Relaxed structures: In2O3

In In2O3, a fraction x of the In atoms was replaced by Al. Every composition used one cell of 10 atoms with 4 of these sites, and the atoms and the lattice relaxed.

AlIn3O6 (Cm), relaxed in r2SCAN (VASP):
{"group": "Cm", "cell": {"a": 11.73, "b": 3.195, "c": 6.699, "beta": 104.36}, "sites": [["Al", "2a", 0.156, 0.5, 0.3329], ["In", "2a", 0.1329, 0, 0.8339], ["In", "2a", 0.3454, 0, 0.6568], ["In", "2a", 0.3836, 0.5, 0.1745], ["O", "2a", 0.0189, 0.5, 0.7939], ["O", "2a", 0.1554, 0, 0.5177], ["O", "2a", 0.1937, 0, 0.159], ["O", "2a", 0.292, 0.5, 0.8614], ["O", "2a", 0.3248, 0.5, 0.4431], ["O", "2a", 0.4975, 0, 0.2269]]}

AlInO3 (C2/m), relaxed in r2SCAN (VASP):
{"group": "C2/m", "cell": {"a": 12.847, "b": 3.165, "c": 5.924, "beta": 101.2}, "sites": [["Al", "4i", 0.0887, 0, 0.7904], ["In", "4i", 0.1522, 0.5, 0.3104], ["O", "4i", 0.0211, 0.5, 0.7478], ["O", "4i", 0.1535, 0, 0.0786], ["O", "4i", 0.1697, 0, 0.5759]]}
